Relaxed structures: KHg2F5

In KHg2F5, every F atom was replaced by H or Cl. Each began in the structure of KHg2F5, and the atoms and the lattice relaxed within its symmetry.

KHg2F5 (Immm), relaxed in MS-PBEl (VASP):
{"group": "Immm", "cell": {"a": 3.676, "b": 6.005, "c": 11.974}, "sites": [["F", "2d", 0, 0.5, 0], ["F", "8l", 0, 0.268, 0.3442], ["Hg", "4j", 0, 0.5, 0.1869], ["K", "2a", 0, 0, 0]]}

KHg2F5 (Immm), relaxed in vdW-DF-cx (SIESTA):
{"group": "Immm", "cell": {"a": 3.543, "b": 5.889, "c": 11.893}, "sites": [["F", "2d", 0, 0.5, 0], ["F", "8l", 0, 0.2711, 0.3481], ["Hg", "4j", 0, 0.5, 0.1877], ["K", "2a", 0, 0, 0]]}

KHg2Cl5 (Immm), unstable to distortion according to a learned potential, relaxed in PBEsol (Quantum ESPRESSO):
{"group": "Immm", "cell": {"a": 4.33, "b": 6.926, "c": 13.245}, "sites": [["Cl", "2d", 0, 0.5, 0], ["Cl", "8l", 0, 0.2616, 0.3491], ["Hg", "4j", 0, 0.5, 0.1953], ["K", "2a", 0, 0, 0]]}

KHg2Cl5 (Immm), unstable to distortion according to a learned potential, relaxed in vdW-DF-cx (SIESTA) (doubtful: it relaxed to a cell whose proportions differ from the given one's by over 8%):
{"group": "Immm", "cell": {"a": 4.18, "b": 6.943, "c": 13.751}, "sites": [["Cl", "2d", 0, 0.5, 0], ["Cl", "8l", 0, 0.2631, 0.3489], ["Hg", "4j", 0, 0.5, 0.193], ["K", "2a", 0, 0, 0]]}
